IrNi6Cu5 (Immm)

This crystal was built from CoPt6Cu5 (Immm) by replacing Pt by Ni, then replacing Co by Ir.

Method
Structure relaxed by PBEsol in our DFT code. Also run on that structure: TM (VASP). Relaxed separately: the machine-learned potential SevenNet-l3i5 and r2SCAN (our DFT code).

Computing times, on virtual CPUs of a shared AMD EPYC server
Method | k-points | One run
PBEsol (our DFT code) | 9×9×9 | 2.7 min on 4 CPUs
r2SCAN (our DFT code) | 9×9×9 | 2.8 min on 4 CPUs
TM (VASP) | 9×9×9 | not given
SevenNet-l3i5 | n/a | under 1 s on 1 CPU
PBEsol+DMFT (w2dynamics) | 10×10×10 | not given
One run is the wall time to compute the 12-atom cell from scratch, at fixed geometry with those k-points, plus any analysis of its bands, orbitals and charges, which differs between methods. DMFT's k-points and times are for primitive cells, which can have fewer atoms, and one run covers its bands and all the iterations of its loop.

TM is Tao and Mo's meta-GGA, which comes from an expansion of the density matrix. The density of states is a broadened average over interpolated bands, and can be 20% or more from the value at the Fermi level itself. The spins were started parallel, and another order may lie lower.

Properties
Property | Method and value
Formation energy (eV/atom) | PBEsol gives 0.048, SevenNet-l3i5 gives 0.046
Spin moment per atom (μB) | PBEsol gives 0.12, r2SCAN gives 0.29, TM gives 0.17
Volume per atom (Å³) | PBEsol gives 11.07, SevenNet-l3i5 gives 11.51
Bulk modulus (GPa) | SevenNet-l3i5 gives 175
Density of states within 0.4 eV of E_F (states/eV per atom) | PBEsol gives 1.25, r2SCAN gives 0.97, TM gives 1.14

It has no band gap in PBEsol, and the states at the Fermi level are mainly Ni d. Dynamical mean-field theory (PBEsol+DMFT in w2dynamics; U = 8.5 eV and J = 0.93 eV on Ni d) describes the paramagnet at 600 K. Such results depend on U and J. The paramagnet is a Fermi liquid. It has a mass enhancement of 1.7 and no large unscreened d moment.

Stability
At 0 K, SevenNet-l3i5 finds no imaginary vibration in a supercell of 24 atoms. In PBEsol it is unstable against its elements.

Structure
The crystal is orthorhombic, Immm (No. 71), with a = 3.533 Å, b = 7.075 Å, c = 10.630 Å. Its sites are Ir 2a (0, 0, 0); Cu 2d (0, 1/2, 0), 4i (0, 0, 0.3359), 4j (1/2, 0, 0.1719); Ni 4h (1/2, 0.249, 0), 8l (0, 0.249, 0.1672).